Relaxed structures from a DFT study of Gd on Li's site in LiTaO3 (R3c)

They can include metastable forms and reference structures, such as a clean host or a free molecule. Learned potentials proposed many of the starting structures, and made any amorphous part.

A periodic cell (GdLi15O48Ta16, charge +2), relaxed in r2SCAN:
80
Lattice="5.1374 -8.8982 0 -5.1374 -8.8982 0 -5.1374 -2.9661 -9.201" pbc="T T T"
Li -2.595 -16.301 -9.148
Li -5.126 -11.894 -9.146
Li -2.54 -7.395 -9.145
Ta -7.578 -10.334 -8.468
Ta -2.677 -10.29 -8.465
Ta -5.161 -6.07 -8.471
Ta -5.137 -14.83 -8.416
O -4.19 -19.54 -7.655
O -1.528 -11.65 -7.651
O -4.552 -4.392 -7.658
O -4.128 -16.165 -7.483
O -1.643 -15.057 -7.473
O -6.797 -15.032 -7.482
O -4.479 -13.285 -7.489
O -6.684 -11.691 -7.472
O -4.257 -10.556 -7.471
O -7.009 -8.827 -7.474
O -1.936 -8.836 -7.48
O -4.138 -7.307 -7.47
Li -5.127 -17.832 -6.94
Li -2.538 -13.32 -6.935
Li -2.606 -4.436 -6.94
Li -5.135 -8.897 -6.759
Ta 0.002 -11.869 -6.216
Ta -2.571 -16.315 -6.14
Ta -5.134 -11.87 -6.14
Ta -2.566 -7.414 -6.138
O -1.037 -13.168 -5.303
O -0.605 -10.311 -5.305
O -3.486 -3.213 -5.302
O -3.54 -17.674 -5.208
O -3.234 -14.781 -5.202
O -6.122 -13.209 -5.197
O -3.473 -12.026 -5.206
O -0.909 -7.6 -5.197
O -3.256 -5.889 -5.211
O -5.773 -10.343 -5.142
O -3.562 -8.729 -5.14
O -6.072 -7.619 -5.135
Li -0.042 -14.786 -4.603
Li -2.504 -10.367 -4.609
Li 0.003 -5.931 -4.585
Li -2.581 -1.542 -4.616
Ta -2.59 -13.359 -3.917
Ta -0.001 -8.878 -3.919
Ta -2.549 -4.458 -3.919
Ta -5.137 -8.898 -3.847
O -1.52 -14.626 -2.974
O -1.887 -11.822 -2.952
O -1.631 -9.159 -2.975
O -1.974 -2.9 -2.981
O -4.214 -13.535 -2.921
O 0.914 -13.515 -2.945
O 0.978 -10.246 -2.942
O 0.662 -7.375 -2.924
O -1.581 -5.778 -2.92
O -1.575 -17.986 -2.735
O -4.181 -10.168 -2.736
O -4.511 -7.434 -2.74
Li -2.531 -16.262 -2.261
Li 0 -11.861 -2.271
Li -2.545 -7.468 -2.266
Li -0.058 -2.961 -2.263
Ta 0.036 -14.684 -1.616
Ta -2.456 -10.486 -1.618
Ta 2.428 -10.433 -1.619
Ta 0 -5.938 -1.625
O -2.967 -8.843 -0.654
O -1.127 -15.945 -0.649
O -0.668 -13.239 -0.603
O 1.527 -11.757 -0.601
O -3.558 -11.675 -0.582
O -0.858 -10.593 -0.597
O 1.957 -8.871 -0.588
O -0.952 -7.252 -0.606
O -3.518 -6.142 -0.583
O 1.619 -6.101 -0.606
O -0.657 -4.444 -0.61
O -1.038 -1.902 -0.649
Gd -5.134 -8.903 -0.379

A periodic cell (GdLi37O114Ta38, charge +2), relaxed in r2SCAN:
190
Lattice="7.706 10.3812 4.6005 12.8434 -1.483 -4.6005 -5.1374 11.8642 -4.6005" pbc="T T T"
O 8.287 8.952 -7.649
O 6.18 10.59 -7.65
O 8.652 11.596 -7.649
Li 5.145 8.918 -6.906
Li 10.251 8.893 -6.907
Li 7.721 13.328 -6.907
Ta 10.299 5.933 -6.163
Ta 2.559 10.358 -6.163
Ta 7.706 10.38 -6.201
Ta 10.261 14.848 -6.162
O 6.692 9.065 -5.281
O 9.353 10.159 -5.281
O 7.074 11.916 -5.282
O 12.189 3.09 -5.241
O 9.284 4.615 -5.205
O 6.787 5.73 -5.222
O 11.933 5.758 -5.207
O 4.491 7.451 -5.212
O 9.616 7.47 -5.242
O 1.589 9.03 -5.207
O 11.85 9.06 -5.212
O -0.848 10.142 -5.242
O 4.231 10.181 -5.242
O 1.924 11.896 -5.206
O 12.192 11.909 -5.222
O 4.139 13.501 -5.221
O 9.272 13.489 -5.242
O 6.777 14.629 -5.213
O 11.911 14.629 -5.206
O 9.596 16.352 -5.207
O 11.778 17.907 -5.241
Li 10.277 2.997 -4.57
Li 2.573 7.396 -4.557
Li 7.697 7.425 -4.566
Li 12.856 7.426 -4.556
Li 0.027 11.843 -4.57
Li 10.269 11.849 -4.566
Li 5.152 11.864 -4.566
Li 7.688 16.316 -4.556
Li 12.814 16.297 -4.57
Ta 10.169 0.08 -3.883
Ta 7.724 4.457 -3.881
Ta 12.845 4.46 -3.862
Ta 0.011 8.888 -3.862
Ta 5.132 8.904 -3.886
Ta 10.271 8.889 -3.886
Ta 2.569 13.325 -3.881
Ta 7.715 13.347 -3.886
Ta -2.446 13.395 -3.885
Ta 12.825 13.355 -3.88
Ta 15.394 17.664 -3.884
Ta 10.263 17.789 -3.862
O 8.585 -0.182 -2.901
O 5.778 1.537 -2.935
O 10.912 1.55 -2.913
O 3.566 3.117 -2.917
O 8.705 3.131 -2.918
O 13.853 3.12 -2.931
O 11.199 4.249 -2.911
O 6.059 4.261 -2.929
O 3.216 5.981 -2.94
O 8.357 5.986 -2.915
O 13.496 5.991 -2.923
O 1.01 7.559 -2.923
O 6.157 7.595 -2.935
O 11.269 7.577 -2.931
O -1.654 8.688 -2.93
O 3.497 8.697 -2.931
O 8.622 8.701 -2.925
O 13.761 8.691 -2.939
O 0.65 10.42 -2.912
O 5.794 10.427 -2.926
O 10.893 10.43 -2.935
O 16.066 10.426 -2.918
O -1.543 12.019 -2.913
O 3.576 12.014 -2.915
O 8.704 12.012 -2.926
O 13.83 12.014 -2.93
O 0.929 13.14 -2.918
O 6.069 13.115 -2.934
O 11.186 13.141 -2.915
O 16.328 13.133 -2.935
O -1.88 14.899 -2.903
O 3.23 14.866 -2.93
O 8.353 14.867 -2.931
O 13.485 14.869 -2.918
O 16.413 16.423 -2.903
O 1.012 16.471 -2.935
O 6.142 16.468 -2.939
O 11.27 16.47 -2.912
O 3.487 17.598 -2.916
O 8.611 17.589 -2.922
O 13.75 17.571 -2.913
O 10.92 19.332 -2.93
Li 10.282 5.938 -2.28
Li 15.361 5.903 -2.269
Li 0.001 5.988 -2.269
Li 5.141 5.964 -2.276
Li 2.571 10.369 -2.281
Li 7.706 10.379 -2.291
Li 12.813 10.366 -2.276
Li 5.164 14.809 -2.276
Li 10.263 14.831 -2.28
Li 7.755 19.247 -2.27
Li 7.683 1.5 -2.24
Li 0.028 14.839 -2.24
Li 15.407 14.799 -2.24
Ta 5.172 2.998 -1.606
Ta 10.279 2.956 -1.575
Ta 0.032 3.109 -1.643
Ta 2.566 7.417 -1.578
Ta 7.711 7.414 -1.575
Ta 12.843 7.41 -1.578
Ta 17.84 7.369 -1.643
Ta -0.008 11.864 -1.574
Ta 5.136 11.859 -1.575
Ta 10.272 11.867 -1.575
Ta 15.368 11.875 -1.605
Ta 2.58 16.266 -1.605
Ta 7.711 16.312 -1.578
Ta 12.849 16.318 -1.574
Ta 5.246 20.662 -1.643
O 2.155 0.052 -0.664
O 19.428 10.735 -0.664
O 1.537 20.352 -0.664
O 4.189 1.673 -0.604
O 1.61 2.733 -0.603
O 6.802 2.753 -0.636
O 4.482 4.499 -0.632
O 9.606 4.501 -0.626
O 1.57 6.101 -0.616
O 6.701 6.094 -0.631
O 11.825 6.089 -0.641
O 4.221 7.194 -0.646
O 9.353 7.228 -0.611
O 14.481 7.205 -0.617
O 7.061 8.94 -0.583
O 17.375 8.924 -0.604
O 1.93 8.958 -0.642
O 12.208 8.954 -0.646
O 4.153 10.529 -0.611
O 9.276 10.541 -0.583
O 14.412 10.528 -0.632
O 1.664 11.674 -0.627
O 6.782 11.659 -0.583
O 11.921 11.652 -0.632
O 17.007 11.687 -0.607
O 4.497 13.394 -0.632
O 9.612 13.382 -0.611
O 14.764 13.411 -0.636
O 1.553 14.976 -0.636
O 6.69 14.992 -0.645
O 11.848 14.965 -0.626
O 4.225 16.113 -0.633
O 9.363 16.093 -0.642
O 1.925 17.78 -0.605
O 7.068 17.834 -0.617
O 4.132 19.482 -0.603
Li 7.684 4.444 0.017
Li 2.557 4.477 0.044
Li 5.117 8.847 -0.038
Li 10.328 8.903 -0.038
Li 15.392 8.872 0.044
Li 12.858 13.328 0.017
Li 2.576 13.367 0.017
Li 7.673 13.388 -0.037
Li 5.168 17.789 0.044
Ta 5.122 5.911 0.707
Ta 10.251 5.882 0.691
Ta 2.539 10.424 0.691
Ta 7.706 10.379 0.711
Ta 12.869 10.377 0.707
Ta 10.328 14.832 0.692
Ta 5.128 14.851 0.708
O 5.744 7.474 1.631
O 11.204 10.133 1.632
O 6.17 13.532 1.632
O 3.48 5.724 1.68
O 10.95 7.437 1.652
O 3.535 9.042 1.652
O 13.852 9.048 1.679
O 8.633 14.662 1.652
O 5.786 16.368 1.679
O 8.669 9.108 1.817
O 6.123 10.183 1.818
O 8.326 11.85 1.816
Li 7.651 7.4 2.315
Li 10.313 11.822 2.313
Li 5.153 11.917 2.315
Gd 7.708 10.378 4.243

A periodic cell (GdLi15O48Ta16, charge +2), relaxed in HSE06:
80
Lattice="5.1374 -8.8982 0 -5.1374 -8.8982 0 -5.1374 -2.9661 -9.201" pbc="T T T"
Li -7.677 -16.294 -9.158
Li -2.595 -16.303 -9.16
Li -5.126 -11.895 -9.159
Ta -7.586 -10.337 -8.465
Ta -2.67 -10.298 -8.464
Ta -5.159 -6.062 -8.466
Ta -5.138 -14.83 -8.415
O -4.567 -4.391 -7.652
O -4.181 -19.552 -7.649
O -1.522 -11.638 -7.643
O -4.126 -16.151 -7.479
O -1.632 -15.07 -7.473
O -6.786 -15.041 -7.482
O -4.494 -13.288 -7.487
O -6.68 -11.674 -7.469
O -4.242 -10.564 -7.472
O -7.025 -8.835 -7.475
O -1.955 -8.84 -7.479
O -4.139 -7.29 -7.469
Li -5.132 -17.836 -6.95
Li -7.743 -13.333 -6.951
Li -2.536 -13.325 -6.946
Li -5.136 -8.9 -6.775
Ta 0.001 -11.869 -6.216
Ta -2.569 -16.321 -6.142
Ta -5.131 -11.868 -6.141
Ta -2.57 -7.414 -6.141
O -1.036 -13.152 -5.295
O -0.591 -10.318 -5.299
O -3.5 -3.22 -5.296
O -3.544 -17.657 -5.203
O -3.216 -14.786 -5.2
O -6.125 -13.191 -5.193
O -3.484 -12.039 -5.202
O -0.922 -7.611 -5.195
O -3.237 -5.892 -5.207
O -5.758 -10.345 -5.142
O -3.566 -8.715 -5.138
O -6.08 -7.63 -5.134
Li -5.134 -14.83 -4.597
Li -0.041 -14.786 -4.617
Li -2.503 -10.369 -4.622
Li -2.582 -1.544 -4.628
Ta -2.589 -13.362 -3.917
Ta -0.003 -8.879 -3.92
Ta -2.549 -4.458 -3.918
Ta -5.137 -8.9 -3.844
O -1.52 -14.611 -2.968
O -1.619 -9.167 -2.97
O -1.99 -2.904 -2.975
O -4.201 -13.546 -2.918
O 0.923 -13.528 -2.939
O -1.903 -11.822 -2.944
O 0.982 -10.231 -2.935
O 0.645 -7.379 -2.922
O -1.577 -5.761 -2.915
O -1.564 -17.999 -2.735
O -4.175 -10.151 -2.732
O -4.528 -7.435 -2.738
Li -2.53 -16.268 -2.271
Li 0 -11.863 -2.281
Li -2.548 -7.47 -2.276
Li -0.057 -2.96 -2.274
Ta 0.034 -14.687 -1.611
Ta -2.46 -10.481 -1.611
Ta 2.431 -10.431 -1.613
Ta 0.001 -5.938 -1.626
O -2.965 -8.841 -0.65
O -1.126 -15.941 -0.646
O -0.652 -13.242 -0.601
O -3.561 -11.655 -0.579
O 1.527 -11.74 -0.598
O -0.869 -10.603 -0.597
O 1.974 -8.876 -0.587
O -0.958 -7.231 -0.6
O -3.531 -6.154 -0.582
O 1.607 -6.115 -0.603
O -0.637 -4.445 -0.606
O -1.039 -1.906 -0.645
Gd -5.135 -8.9 -0.388

A periodic cell (GdLi15O48Ta16, charge +1, net moment 1 μB), relaxed in HSE06:
80
Lattice="5.1374 -8.8982 0 -5.1374 -8.8982 0 -5.1374 -2.9661 -9.201" pbc="T T T"
Li -2.579 -16.297 -9.157
Li -5.124 -11.893 -9.178
Ta -7.574 -10.35 -8.489
Ta -2.671 -10.293 -8.475
Ta -5.127 -6.084 -8.512
Ta -5.144 -14.83 -8.419
O -4.194 -19.529 -7.631
O -1.535 -11.639 -7.644
O -4.605 -4.394 -7.618
O -4.138 -16.147 -7.479
O -1.635 -15.073 -7.476
O -6.789 -15.034 -7.478
O -4.487 -13.286 -7.486
O -6.679 -11.684 -7.459
O -4.239 -10.561 -7.469
O -1.95 -8.836 -7.478
O -4.131 -7.303 -7.459
O -7.048 -8.85 -7.443
Li -5.13 -17.841 -6.956
Li -7.753 -13.33 -6.984
Li -2.52 -13.339 -6.967
Li -5.15 -8.902 -6.798
Ta -2.543 -16.304 -6.179
Ta 0.024 -11.86 -6.24
Ta -5.128 -11.875 -6.145
Ta -2.573 -7.422 -6.147
O -1.023 -13.127 -5.258
O -0.617 -10.315 -5.294
O -3.484 -3.215 -5.295
O -3.536 -17.641 -5.171
O -3.224 -14.792 -5.198
O -6.12 -13.193 -5.186
O -3.483 -12.032 -5.203
O -0.921 -7.61 -5.204
O -3.234 -5.893 -5.204
O -5.75 -10.346 -5.137
O -3.556 -8.718 -5.129
O -6.061 -7.627 -5.134
Li -0.044 -14.78 -4.651
Li -7.721 -10.428 -4.676
Li -2.507 -10.383 -4.633
Li 0.007 -5.949 -4.596
Ta 0.02 -8.893 -3.963
Ta -2.571 -13.382 -3.945
Ta -2.548 -4.461 -3.923
Ta -5.142 -8.894 -3.847
O -1.51 -14.631 -2.963
O -1.621 -9.169 -2.964
O -1.984 -2.905 -2.972
O -4.211 -13.551 -2.918
O 0.924 -13.52 -2.937
O -1.953 -11.858 -2.886
O 0.977 -10.25 -2.934
O 0.608 -7.399 -2.902
O -1.594 -5.762 -2.92
O -1.57 -17.994 -2.735
O -4.185 -10.14 -2.722
O -4.516 -7.433 -2.738
Li -2.55 -16.272 -2.286
Li -0.026 -11.871 -2.292
Li -2.532 -7.475 -2.288
Li -0.046 -2.971 -2.272
Ta 0.021 -5.922 -1.666
Ta 0.039 -14.696 -1.616
Ta -2.435 -10.447 -1.641
Ta 2.428 -10.438 -1.625
O -1.047 -1.909 -0.65
O -1.112 -15.943 -0.632
O -0.648 -13.243 -0.602
O 1.533 -11.738 -0.592
O -0.858 -10.596 -0.589
O 1.977 -8.874 -0.591
O -2.968 -8.819 -0.627
O -0.94 -7.205 -0.564
O -3.524 -6.139 -0.584
O 1.626 -6.119 -0.61
O -0.643 -4.446 -0.606
O -3.574 -11.625 -0.54
Gd -5.124 -8.906 -0.369
Li -2.545 -13.314 0.001

A periodic cell (GdLi15O48Ta16, charge +2), relaxed in DD-RSH-CAM:
80
Lattice="5.1374 -8.8982 0 -5.1374 -8.8982 0 -5.1374 -2.9661 -9.201" pbc="T T T"
Li -7.677 -16.294 -9.168
Li -2.595 -16.302 -9.17
Li -5.127 -11.895 -9.169
Ta -7.585 -10.336 -8.465
Ta -2.672 -10.297 -8.464
Ta -5.158 -6.063 -8.467
Ta -5.138 -14.83 -8.415
O -4.171 -19.567 -7.647
O -1.514 -11.621 -7.642
O -4.586 -4.393 -7.65
O -4.118 -16.133 -7.476
O -6.775 -15.057 -7.479
O -1.62 -15.084 -7.47
O -4.513 -13.29 -7.484
O -6.673 -11.657 -7.467
O -4.232 -10.58 -7.469
O -7.045 -8.837 -7.472
O -1.974 -8.843 -7.476
O -4.13 -7.272 -7.466
Li -5.132 -17.834 -6.959
Li -7.742 -13.333 -6.96
Li -2.537 -13.325 -6.955
Li -5.136 -8.899 -6.785
Ta 0.001 -11.869 -6.213
Ta -2.569 -16.319 -6.14
Ta -5.132 -11.868 -6.14
Ta -2.569 -7.414 -6.139
O -1.044 -13.136 -5.293
O -0.572 -10.319 -5.296
O -3.51 -3.236 -5.293
O -3.552 -17.639 -5.2
O -3.197 -14.788 -5.196
O -6.133 -13.174 -5.189
O -3.495 -12.055 -5.199
O -0.933 -7.626 -5.191
O -3.218 -5.894 -5.203
O -5.741 -10.346 -5.139
O -3.574 -8.698 -5.135
O -6.09 -7.645 -5.132
Li -5.134 -14.83 -4.607
Li -0.041 -14.786 -4.626
Li -2.503 -10.37 -4.631
Li -2.583 -1.544 -4.638
Ta -2.589 -13.36 -3.915
Ta -0.002 -8.879 -3.917
Ta -2.55 -4.458 -3.916
Ta -5.137 -8.899 -3.844
O -1.512 -14.595 -2.966
O -1.609 -9.182 -2.968
O -2.008 -2.906 -2.973
O -4.19 -13.563 -2.915
O 0.934 -13.543 -2.935
O -1.922 -11.824 -2.939
O 0.991 -10.214 -2.93
O 0.625 -7.381 -2.918
O -1.569 -5.743 -2.912
O -1.553 -18.013 -2.731
O -4.169 -10.134 -2.729
O -4.547 -7.438 -2.734
Li -2.53 -16.268 -2.28
Li 0 -11.863 -2.292
Li -2.549 -7.47 -2.285
Li -0.057 -2.96 -2.283
Ta 0.032 -14.688 -1.612
Ta -2.46 -10.479 -1.612
Ta 2.434 -10.432 -1.614
Ta 0.001 -5.937 -1.624
O -1.132 -15.93 -0.644
O -0.633 -13.246 -0.598
O 1.519 -11.722 -0.595
O -3.567 -11.636 -0.577
O -0.881 -10.618 -0.594
O 1.994 -8.88 -0.583
O -2.952 -8.843 -0.648
O -0.967 -7.215 -0.599
O -3.544 -6.169 -0.579
O 1.598 -6.132 -0.601
O -0.618 -4.445 -0.604
O -1.046 -1.916 -0.643
Gd -5.133 -8.903 -0.397

A periodic cell (GdLi15O48Ta16, charge +1, net moment 1 μB), relaxed in DD-RSH-CAM:
80
Lattice="5.1374 -8.8982 0 -5.1374 -8.8982 0 -5.1374 -2.9661 -9.201" pbc="T T T"
Li -7.686 -16.31 -9.183
Li -2.575 -16.298 -9.185
Li -5.123 -11.892 -9.184
Ta -7.583 -10.342 -8.466
Ta -2.683 -10.287 -8.481
Ta -5.152 -6.075 -8.488
Ta -5.141 -14.833 -8.413
O -1.543 -11.614 -7.658
O -4.571 -4.418 -7.682
O -4.171 -19.561 -7.648
O -4.123 -16.133 -7.472
O -1.619 -15.092 -7.477
O -6.779 -15.049 -7.479
O -4.51 -13.289 -7.487
O -6.673 -11.662 -7.462
O -4.245 -10.576 -7.469
O -7.047 -8.84 -7.467
O -1.972 -8.839 -7.477
O -4.126 -7.289 -7.461
Li -2.522 -13.33 -6.967
Li -0.007 -8.952 -6.933
Li -2.63 -4.419 -6.942
Li -5.136 -8.898 -6.799
Ta -0.009 -11.905 -6.265
Ta -2.567 -16.311 -6.141
Ta -5.126 -11.873 -6.139
Ta -2.574 -7.411 -6.141
O -1.036 -13.161 -5.274
O -0.531 -10.273 -5.253
O -3.53 -17.617 -5.184
O -3.197 -14.78 -5.202
O -6.104 -13.178 -5.184
O -3.482 -12.044 -5.205
O -0.934 -7.606 -5.198
O -3.225 -5.905 -5.197
O -3.458 -3.238 -5.238
O -5.742 -10.349 -5.137
O -3.568 -8.709 -5.131
O -6.078 -7.641 -5.137
Li -2.456 -10.371 -4.669
Li -0.04 -14.78 -4.633
Li -0.001 -5.94 -4.587
Li -2.609 -1.551 -4.643
Ta -2.571 -4.404 -3.956
Ta -2.573 -13.363 -3.923
Ta -5.138 -8.901 -3.85
Ta -0.035 -8.905 -3.949
O -1.51 -14.6 -2.959
O -4.18 -13.553 -2.924
O 0.934 -13.544 -2.921
O -1.915 -11.824 -2.94
O 0.986 -10.206 -2.908
O -1.63 -9.168 -2.946
O 0.635 -7.368 -2.927
O -1.561 -5.746 -2.92
O -1.982 -2.894 -2.941
O -1.549 -18.002 -2.731
O -4.178 -10.137 -2.724
O -4.54 -7.438 -2.74
Li -2.556 -16.265 -2.275
Li 0.002 -11.86 -2.298
Li -2.543 -7.452 -2.291
Li -0.058 -2.974 -2.268
Ta -0.02 -5.955 -1.677
Ta 0.039 -14.693 -1.611
Ta -2.457 -10.475 -1.621
Ta 2.432 -10.435 -1.623
O -1.131 -15.92 -0.646
O -0.632 -13.246 -0.595
O -3.561 -11.654 -0.595
O 1.517 -11.722 -0.588
O -0.884 -10.618 -0.589
O -2.964 -8.852 -0.635
O 1.993 -8.875 -0.585
O -0.979 -7.222 -0.602
O -3.536 -6.166 -0.579
O 1.593 -6.14 -0.615
O -0.606 -4.452 -0.622
O -1.044 -1.921 -0.643
Gd -5.16 -8.895 -0.389
